Relaxed structures: Ta2W2Se7Te

One point defect at a time was put into Ta2W2Se7Te: Te-on-Ta antisite (next to 6 Se); W vacancy (next to 4 Se and 2 Te); Se interstitial. The perfect cell has 24 atoms. Its lattice was held, and the atoms relaxed.

A neutral Te-on-Ta antisite (next to 6 Se) in Ta2W2Se7Te (Pm), 24-atom cell, relaxed in rVV10:
24
Lattice="0 6.9098 0 -5.9903 3.4549 -0.0052 0.011 3.4549 13.2126" pbc="T T T"
Se -0.995 1.716 1.47
Se -0.987 5.174 1.483
Se -4.002 3.445 1.603
Se -4.005 6.901 1.601
Ta -1.908 3.439 3.203
W -5.083 5.17 3.203
Ta -1.907 6.905 3.2
W -5.07 8.63 3.209
Se -0.995 5.172 4.931
Se -0.994 8.627 4.938
Te -4.011 6.894 5.076
Te -4.012 10.36 5.087
Se -2.109 6.994 8.138
Se -4.836 8.536 8.136
Se -2.087 3.381 8.246
Se -4.975 5.167 8.322
W -3.964 6.956 9.937
Ta -1.101 8.617 9.948
W -4.005 10.231 9.94
Te -0.773 5.565 9.99
Se -2.098 10.284 11.65
Se -4.968 12.08 11.565
Se -2.133 7.015 11.768
Se -4.801 8.542 11.773

A neutral W vacancy (next to 4 Se and 2 Te) in Ta2W2Se7Te (Pm), 24-atom cell, relaxed in r2SCAN+rVV10:
23
Lattice="0 6.8159 0 -5.9073 3.408 -0.0043 0.009 3.408 13.1398" pbc="T T T"
Se -1.133 1.704 1.298
Se -0.935 5.112 1.507
Se -4.028 3.533 1.763
Se -4.028 6.691 1.763
Ta -1.902 3.253 3.11
Ta -1.902 6.971 3.11
W -4.842 8.52 3.101
Se -0.959 5.112 4.71
Se -0.736 1.704 4.791
Te -3.819 7.09 5.202
Te -3.819 9.95 5.202
Se -1.996 3.408 8.236
Se -1.996 6.816 8.236
Se -4.918 5.112 8.269
Se -4.944 8.52 8.308
Ta -1.059 5.112 9.923
W -3.93 6.811 9.899
Ta -1.025 8.52 9.899
W -3.93 10.228 9.899
Se -4.92 8.52 11.524
Se -4.919 11.928 11.53
Se -2.014 6.828 11.571
Se -2.014 10.211 11.571

A neutral W vacancy (next to 4 Se and 2 Te) in Ta2W2Se7Te (Pm), 24-atom cell, relaxed in rVV10:
23
Lattice="0 6.9098 0 -5.9903 3.4549 -0.0052 0.011 3.4549 13.2126" pbc="T T T"
Se -1.108 1.727 1.309
Se -0.935 5.182 1.494
Se -4.058 3.582 1.744
Se -4.058 6.782 1.744
Ta -1.91 3.305 3.132
Ta -1.91 7.06 3.132
W -4.895 8.637 3.11
Se -0.95 5.182 4.76
Se -0.766 1.727 4.875
Te -3.875 7.145 5.232
Te -3.875 10.129 5.232
Se -2.033 3.457 8.262
Se -4.999 5.182 8.286
Se -2.033 6.908 8.262
Se -5.027 8.637 8.325
Ta -1.077 5.182 9.98
W -4.002 6.905 9.951
Ta -1.045 8.637 9.952
W -4.002 10.369 9.951
Se -5.001 8.637 11.612
Se -4.999 12.092 11.617
Se -2.055 6.923 11.655
Se -2.055 10.351 11.655

A neutral Se interstitial in Ta2W2Se7Te (Pm), 24-atom cell, relaxed in r2SCAN+rVV10:
25
Lattice="0 6.8159 0 -5.9073 3.408 -0.0043 0.009 3.408 13.1398" pbc="T T T"
Se -0.867 1.636 1.347
Se -3.886 3.291 1.321
Se -0.831 5.044 1.262
Se -3.886 6.796 1.321
Ta -1.936 3.476 2.906
W -4.686 5.044 2.918
Ta -1.936 6.611 2.906
W -4.855 8.452 3.03
Se -0.857 1.636 4.251
Se -0.902 5.044 4.675
Te -3.865 6.744 4.9
Te -3.865 10.16 4.9
Se -0.873 8.452 6.496
Se -4.76 8.452 8.301
Se -1.88 3.404 8.438
Se -4.642 5.044 8.442
Se -1.88 6.684 8.438
W -3.83 6.833 10.042
Ta -0.833 8.452 10.018
W -3.83 10.071 10.042
Ta -0.73 5.044 10.052
Se -4.743 11.86 11.626
Se -1.848 6.754 11.657
Se -4.758 8.452 11.75
Se -1.848 10.149 11.657

A neutral Se interstitial in Ta2W2Se7Te (Pm), 24-atom cell, relaxed in rVV10:
25
Lattice="0 6.9098 0 -5.9903 3.4549 -0.0052 0.011 3.4549 13.2126" pbc="T T T"
Se -0.878 1.658 1.341
Se -3.938 3.333 1.311
Se -0.837 5.113 1.257
Se -3.938 6.893 1.311
Ta -1.967 3.532 2.928
W -4.735 5.113 2.938
Ta -1.967 6.694 2.928
W -4.918 8.568 3.061
Se -0.868 1.658 4.271
Se -0.914 5.113 4.736
Te -3.913 6.837 4.966
Te -3.913 10.3 4.966
Se -0.851 8.568 6.564
Se -4.834 8.568 8.31
Se -1.916 3.464 8.456
Se -4.697 5.113 8.459
Se -1.916 6.763 8.456
Ta -0.744 5.113 10.102
W -3.889 6.931 10.088
Ta -0.847 8.568 10.059
W -3.889 10.206 10.088
Se -1.877 6.85 11.731
Se -1.877 10.287 11.731
Se -4.818 12.023 11.697
Se -4.83 8.568 11.831
